Orthorhombic Ca2Ni3O5 from first principles

This crystal was built from Ca2Cu3O5 (Immm; itself made from Sr2Cu3O5 by substitution) by replacing Cu by Ni.

The geometry is from PBE (VASP, 520 eV cutoff) under symmetry constraints. Values from the machine-learned potential CHGNet 0.3.0 follow a separate relaxation.

Computing times, on virtual CPUs of a shared server
Method | k-points | One run
PBE (VASP) | 9×9×9 | 5.3 min on 12 CPUs
CHGNet 0.3.0 | n/a | under 1 s on 1 CPU
One run is the wall time to compute the 10-atom cell from scratch, at fixed geometry with those k-points, plus any analysis of its bands, orbitals and charges, which differs between methods.

A machine-learned potential finds that this structure, once disturbed, distorts and gains at least 63 meV per atom. PBE often misses the gap of magnetic compounds like this one. The density of states is a broadened average over interpolated bands, and can be 20% or more from the value at the Fermi level itself. The spins were started parallel, and another order may lie lower.

The crystal is orthorhombic, Immm (No. 71), with a = 3.164 Å, b = 3.914 Å, c = 18.233 Å. Its sites are O 4i (0, 0, 0.1037), 2d (0, 1/2, 0), 4j (0, 1/2, 0.2147); Ca 4i (0, 0, 0.3995); Ni 2a (0, 0, 0), 4i (0, 0, 0.2096).

Formation energy (eV/atom): PBE gives −1.554
Spin moment per atom (μB): PBE gives 0.33
Volume per atom (Å³): PBE gives 11.29, CHGNet 0.3.0 gives 11.67
Density of states at E_F (states/eV per atom): PBE gives 0.39

It has no band gap in PBE, and the states at the Fermi level are mainly Ni d and O p.

At 0 K, CHGNet 0.3.0 finds it unstable, with imaginary vibration at the zone centre (down to 85i cm⁻¹).